Crystal record: Mg2MnGaN4 (Pmn21)

The starting structure is a calculated one from the Alexandria database (agm004852887).

How was it computed?
Our DFT code relaxed the cell in HSE06, with our DFT code's soft PAW datasets, plane waves to 420 eV, Gaussian smearing of 0.02 eV. A copy was also relaxed with r2SCAN (our DFT code).

Computing times, on virtual CPUs of a shared AMD EPYC server
Method | k-points | One run
HSE06 (our DFT code) | 4×4×5 | 1.8 min on 6 CPUs
HSE06 (VASP) | 3×3×3 | not given
r2SCAN (our DFT code) | 4×4×5 | 2.7 min on 1 CPU
SCAN (VASP) | 4×4×5 | not given
MS1 (VASP) | 4×4×5 | not given
HISS (our DFT code) | 3×3×3 | 91 s on 2 CPUs
PBEsol+DMFT (w2dynamics) | 8×6×6 | not given
One run is the wall time to compute the 16-atom cell from scratch, at fixed geometry with those k-points, plus any analysis of its bands, orbitals and charges, which differs between methods. Semilocal runs correct the energies, forces and stresses of HSE06 (VASP) and HISS (our DFT code) for a coarse k-mesh, and a single run's time leaves them out. DMFT's k-points and times are for primitive cells, which can have fewer atoms, and one run covers its bands and all the iterations of its loop.

The formation energy's elemental references include antiferromagnetic fcc Mn. Bulk Mg2MnGaN4 was computed with parallel spins. At its relaxed geometry under PBEsol, one antiparallel start ends within 15 meV per magnetic atom, so the true order is left open.

Where are the atoms?
The crystal is orthorhombic (Pmn21). Its primitive cell in POSCAR format:
Mg2MnGaN4
1.0
6.3577 0 0
0 -5.6977 0
0 0 -5.1331
N Mg Mn Ga
8 4 2 2
Direct
0 0.3791 0.8831
0.5 0.6209 0.3831
0 0.6546 0.3471
0.5 0.3454 0.847
0.2367 0.8169 0.9085
0.2633 0.1831 0.4085
0.7633 0.8169 0.9085
0.7367 0.1831 0.4085
0.2485 0.1725 0.9992
0.2515 0.8275 0.4992
0.7515 0.1725 0.9992
0.7485 0.8275 0.4992
0 0.6674 0.0056
0.5 0.3326 0.5056
0 0.348 0.5039
0.5 0.652 0.0039

What does the calculation predict?
Method | Band gap (eV) | Formation energy (eV/atom) | Spin moment per atom (μB) | Volume per atom (Å³)
HSE06 | 1.64 | −0.383 | 0.25 | 11.62
r2SCAN | 0.52 | −0.654 | 0.25 | 11.67

In HSE06 the valence edge is mainly N p and Mn d. The hybrid HISS in our DFT code disagrees on the band gap, giving 2.20 eV. PBEsol in our DFT code disagrees on the band gap, giving 0.02 eV. Dynamical mean-field theory (PBEsol+DMFT in w2dynamics; U = 6.8 eV and J = 0.76 eV on Mn d; a static U of 6 eV on N p) describes the paramagnet at 600 K. Such results depend on U and J, and a gap is typically 0.6 eV off. The paramagnet is an insulator, whose states are 54% Mn d just below the gap and 64% just above. It has a gap of about 0.9 eV and unscreened d moments of up to 1.9 μB.

What is known of its stability?
At 0 K, PBEsol in our DFT code finds no imaginary vibration at the zone centre.